Computed properties of AgCuIn2Se3S (P1)

AgCuIn2Se3S was modelled from AgCuIn2Se4 (I-4) by replacing 25% of the Se by S in an ordered pattern.

We optimised the atoms and lattice with plane-wave r2SCAN. For comparison we relaxed it with the hybrid HSE06 and PBEsol.

Computing times, on virtual CPUs of a shared AMD EPYC server
Method | k-points | One run
r2SCAN | 5×5×5 | 3.4 min on 1 CPU
PBEsol | 5×5×5 | 2.4 min on 1 CPU
HSE06 | 3×3×3 | 1.9 min on 1 CPU
One run is the wall time to compute the 8-atom cell from scratch, at fixed geometry with those k-points, plus any analysis of its bands, orbitals and charges, which differs between methods. Semilocal runs correct the energies, forces and stresses of HSE06 for a coarse k-mesh, and a single run's time leaves them out.

The formation energy's elemental references include the S8 molecule. The HSE06 k-mesh is coarse, which can put its gap about 0.05 eV off.

The crystal is triclinic (P1). Its primitive cell in POSCAR format:
AgCuIn2Se3S
1.0
5.8554 -2.9337 2.9258
5.8906 2.9705 -2.9594
-5.8723 2.914 2.9398
Cu S Se Ag In
1 1 3 1 2
Direct
0.2394 0.7471 0.4718
0.1336 0.6198 0.0197
0.3666 0.4053 0.5052
0.6013 0.1082 0.9716
0.8974 0.872 0.5054
0.0126 0.985 0.0129
0.496 0.5062 0.0048
0.753 0.2564 0.5087

In has 1 S at 2.51 to 2.52 and 3 Se at 2.60 to 2.62 Å; Cu has 1 S at 2.27 and 3 Se at 2.43 to 2.45 Å; Ag has 1 S at 2.52 and 3 Se at 2.64 to 2.67 Å.

At 0 K, r2SCAN finds no imaginary vibration at the zone centre.

Property | Method and value
Band gap (eV) | r2SCAN gives 0.22, HSE06 gives 0.97, PBEsol gives 0.00
Formation energy (eV/atom) | r2SCAN gives −0.560, HSE06 gives −0.574, PBEsol gives −0.407
Volume per atom (Å³) | r2SCAN gives 25.34, HSE06 gives 25.61, PBEsol gives 24.72
Bulk modulus (GPa) | PBEsol gives 61
Harmonic-mean electron mass (m_e) | HSE06 gives 0.103
Harmonic-mean hole mass (m_e) | HSE06 gives 0.30

The r2SCAN gap is so narrow that the bands may be crossed or inverted.